Computed properties of Pt4Cu (I4/m)

The starting structure is a calculated one from the Alexandria database (agm003195013).

Structure relaxed by r2SCAN in our DFT code. Also run on that structure: the hybrid HSE06 (our DFT code). Relaxed separately: PBEsol (our DFT code) and the machine-learned potential MACE-MPA-0.

Computing times, on virtual CPUs of a shared AMD EPYC server
Method | k-points | One run
r2SCAN (our DFT code) | 12×12×12 | 1.7 min on 1 CPU
r2SCAN (VASP) | 12×12×12 | not given
PBEsol (our DFT code) | 12×12×12 | 58 s on 1 CPU
MS-B86bl (VASP) | 12×12×12 | not given
r2SCAN+rVV10 (our DFT code) | 12×12×12 | 56 s on 1 CPU
HSE06 (our DFT code) | 11×11×11 | 47 s on 12 CPUs
MACE-MPA-0 | n/a | under 1 s on 1 CPU
One run is the wall time to compute the 5-atom cell from scratch, at fixed geometry with those k-points, plus any analysis of its bands, orbitals and charges, which differs between methods.

HSE06 tends to make a metal's bands too wide and its moments too large, so a GGA is often nearer to measurement. The density of states is a broadened average over interpolated bands, and can be 20% or more from the value at the Fermi level itself.

The crystal is tetragonal (I4/m). Its primitive cell in extended XYZ format, in Å:
5
Lattice="-3.0666 3.0666 1.9444 3.0666 -3.0666 1.9444 3.0666 3.0666 -1.9444" pbc="T T T"
Cu 0 0 0
Pt 2.418 1.232 0
Pt 0.648 1.835 1.944
Pt 1.232 3.715 0
Pt 1.835 -0.648 1.944

Property | r2SCAN | HSE06 | PBEsol | MACE-MPA-0
Formation energy (eV/atom) | −0.086 | n/a | −0.066 | −0.067
Volume per atom (Å³) | 14.63 | n/a | 14.38 | 14.95
Bulk modulus (GPa) | n/a | n/a | 264 | 227
Density of states at E_F (states/eV per atom) | 1.17 | 0.79 | 1.26 | n/a
Shear modulus (GPa) | n/a | n/a | 71 | 64
Debye temperature from elasticity (K) | n/a | n/a | 264 | 251
Highest phonon at Γ (cm⁻¹) | n/a | n/a | 188 | 171

It has no band gap in r2SCAN, and the states at the Fermi level are mainly Pt d. It has none in HSE06 either.

At 0 K, PBEsol finds no imaginary vibration at the zone centre.